Relaxed structures: CrCo2Ga

One point defect at a time was put into CrCo2Ga: Cr vacancy; Co vacancy; H interstitial. The perfect cell has 32 atoms. Its lattice was held, and the atoms relaxed.

CrCo2Ga (P4/mmm), relaxed in r2SCAN:
{"group": "P4/mmm", "cell": {"a": 2.582, "c": 6.637}, "sites": [["Co", "2g", 0, 0, 0.2441], ["Cr", "1c", 0.5, 0.5, 0], ["Ga", "1d", 0.5, 0.5, 0.5]]}

CrCo2Ga (P4/mmm), relaxed in PBEsol:
{"group": "P4/mmm", "cell": {"a": 2.571, "c": 6.649}, "sites": [["Co", "2g", 0, 0, 0.2425], ["Cr", "1c", 0.5, 0.5, 0], ["Ga", "1d", 0.5, 0.5, 0.5]]}

A neutral Cr vacancy in CrCo2Ga (P4/mmm), 32-atom cell, relaxed in r2SCAN:
{"group": "I4/mmm", "cell": {"a": 7.303, "c": 13.274}, "sites": [["Co", "16n", 0, 0.248, 0.1175], ["Co", "16n", 0, 0.2493, 0.3788], ["Cr", "2b", 0, 0, 0.5], ["Cr", "4c", 0, 0.5, 0], ["Cr", "8h", 0.2497, 0.2497, 0], ["Ga", "4d", 0, 0.5, 0.25], ["Ga", "4e", 0, 0, 0.2475], ["Ga", "8f", 0.25, 0.25, 0.25]]}

A neutral Cr vacancy in CrCo2Ga (P4/mmm), 32-atom cell, relaxed in PBEsol:
{"group": "I4/mmm", "cell": {"a": 7.272, "c": 13.297}, "sites": [["Co", "16n", 0, 0.247, 0.1168], ["Co", "16n", 0, 0.2494, 0.3794], ["Cr", "2b", 0, 0, 0.5], ["Cr", "4c", 0, 0.5, 0], ["Cr", "8h", 0.2498, 0.2498, 0], ["Ga", "4d", 0, 0.5, 0.25], ["Ga", "4e", 0, 0, 0.2478], ["Ga", "8f", 0.25, 0.25, 0.25]]}

A neutral Co vacancy in CrCo2Ga (P4/mmm), 32-atom cell, relaxed in r2SCAN:
{"group": "I4mm", "cell": {"a": 7.303, "c": 13.274}, "sites": [["Co", "2a", 0, 0, 0.3752], ["Co", "2a", 0, 0, 0.6217], ["Co", "2a", 0, 0, 0.8837], ["Co", "4b", 0, 0.5, 0.123], ["Co", "4b", 0, 0.5, 0.3801], ["Co", "8c", 0.2456, 0.2456, 0.6217], ["Co", "8c", 0.2498, 0.2498, 0.3774], ["Cr", "8d", 0, 0.2464, 0.4992], ["Cr", "8d", 0, 0.2501, 0.0026], ["Ga", "8d", 0, 0.246, 0.2454], ["Ga", "8d", 0, 0.2498, 0.7516]]}

A neutral Co vacancy in CrCo2Ga (P4/mmm), 32-atom cell, relaxed in PBEsol:
{"group": "I4mm", "cell": {"a": 7.272, "c": 13.297}, "sites": [["Co", "2a", 0, 0, 0.3755], ["Co", "2a", 0, 0, 0.6206], ["Co", "2a", 0, 0, 0.8841], ["Co", "4b", 0, 0.5, 0.1222], ["Co", "4b", 0, 0.5, 0.381], ["Co", "8c", 0.2459, 0.2459, 0.6211], ["Co", "8c", 0.25, 0.25, 0.3783], ["Cr", "8d", 0, 0.2468, 0.4991], ["Cr", "8d", 0, 0.2501, 0.0026], ["Ga", "8d", 0, 0.2463, 0.2455], ["Ga", "8d", 0, 0.2498, 0.7515]]}

A neutral H interstitial in CrCo2Ga (P4/mmm), 32-atom cell, relaxed in r2SCAN:
{"group": "I4/mmm", "cell": {"a": 7.303, "c": 13.274}, "sites": [["Co", "4e", 0, 0, 0.1219], ["Co", "4e", 0, 0, 0.374], ["Co", "8g", 0, 0.5, 0.1236], ["Co", "16m", 0.2494, 0.2494, 0.1222], ["Cr", "8i", 0, 0.2508, 0], ["Cr", "8j", 0, 0.2582, 0.5], ["Ga", "16n", 0, 0.2497, 0.2498], ["H", "2b", 0, 0, 0.5]]}

A neutral H interstitial in CrCo2Ga (P4/mmm), 32-atom cell, relaxed in PBEsol:
{"group": "I4/mmm", "cell": {"a": 7.272, "c": 13.297}, "sites": [["Co", "4e", 0, 0, 0.1216], ["Co", "4e", 0, 0, 0.3741], ["Co", "8g", 0, 0.5, 0.1223], ["Co", "16m", 0.2494, 0.2494, 0.1213], ["Cr", "8i", 0, 0.2497, 0], ["Cr", "8j", 0, 0.2573, 0.5], ["Ga", "16n", 0, 0.25, 0.2498], ["H", "2b", 0, 0, 0.5]]}
